Relaxed structures: AgZn3

Films of AgZn3 with (11-20) faces were cut to different thicknesses. Each has the bulk's composition, and bare surfaces. The in-plane lattice was held at the bulk's, and all atoms relaxed.

AgZn3 (P-6m2), relaxed in PBE (VASP):
{"group": "P-6m2", "cell": {"a": 2.866, "c": 8.818}, "sites": [["Ag", "1e", "2/3", "1/3", 0], ["Zn", "1f", "2/3", "1/3", 0.5], ["Zn", "2h", "1/3", "2/3", 0.2549]]}

The (11-20) surface of AgZn3 (P-6m2), 4.3 Å film, relaxed in PBE (VASP):
12
Lattice="8.818 0 0 0 4.9637 0 0 0 15.8659" pbc="T T F"
Ag 0 4.185 6.494
Zn 2.221 0.732 6.593
Zn 6.597 0.732 6.593
Zn 4.409 4.28 6.602
Ag 0 1.7 7.933
Zn 4.409 1.829 7.933
Zn 2.217 3.199 7.933
Zn 6.601 3.199 7.933
Zn 2.221 0.732 9.273
Zn 6.597 0.732 9.273
Zn 4.409 4.28 9.264
Ag 0 4.185 9.372

The (11-20) surface of AgZn3 (P-6m2), 5.7 Å film, relaxed in PBE (VASP):
16
Lattice="8.818 0 0 0 4.9637 0 0 0 17.2989" pbc="T T F"
Ag 0 4.35 6.438
Zn 4.409 4.342 6.951
Zn 2.205 3.098 7.115
Zn 6.613 3.098 7.115
Zn 2.205 0.618 7.15
Zn 6.613 0.618 7.15
Zn 4.409 1.861 7.551
Ag 0 1.87 7.916
Ag 0 4.352 9.383
Zn 4.409 4.343 9.748
Zn 2.205 3.1 10.148
Zn 6.613 3.1 10.148
Zn 2.205 0.616 10.184
Zn 6.613 0.616 10.184
Zn 4.409 1.86 10.348
Ag 0 1.868 10.861

The (11-20) surface of AgZn3 (P-6m2), 7.2 Å film, relaxed in PBE (VASP):
20
Lattice="8.818 0 0 0 4.9637 0 0 0 18.7319" pbc="T T F"
Ag 0 4.182 6.452
Zn 2.233 0.697 6.639
Zn 6.585 0.697 6.639
Zn 4.409 4.317 6.643
Ag 0 1.682 7.831
Zn 4.409 1.773 7.827
Zn 2.225 3.236 7.777
Zn 6.593 3.236 7.777
Zn 2.24 0.828 9.366
Zn 6.578 0.828 9.366
Ag 0 4.149 9.366
Zn 4.409 4.194 9.366
Ag 0 1.682 10.901
Zn 4.409 1.773 10.905
Zn 2.225 3.236 10.955
Zn 6.593 3.236 10.955
Zn 2.233 0.697 12.093
Zn 6.585 0.697 12.093
Zn 4.409 4.317 12.089
Ag 0 4.182 12.28

The (11-20) surface of AgZn3 (P-6m2), 8.6 Å film, relaxed in PBE (VASP):
24
Lattice="8.818 0 0 0 4.9637 0 0 0 20.1648" pbc="T T F"
Ag 0 4.182 6.446
Zn 2.247 0.691 6.649
Zn 6.571 0.691 6.649
Zn 4.409 4.316 6.645
Ag 0 1.674 7.809
Zn 2.227 3.227 7.759
Zn 6.591 3.227 7.759
Zn 4.409 1.784 7.859
Zn 2.227 0.82 9.446
Zn 6.591 0.82 9.446
Ag 0 4.149 9.361
Zn 4.409 4.203 9.424
Zn 4.409 1.721 10.74
Zn 2.227 3.302 10.719
Zn 6.591 3.302 10.719
Ag 0 1.667 10.804
Zn 4.409 4.266 12.306
Zn 2.227 0.745 12.406
Zn 6.591 0.745 12.406
Ag 0 4.156 12.356
Zn 4.409 1.834 13.52
Zn 2.247 3.172 13.515
Zn 6.571 3.172 13.515
Ag 0 1.7 13.719
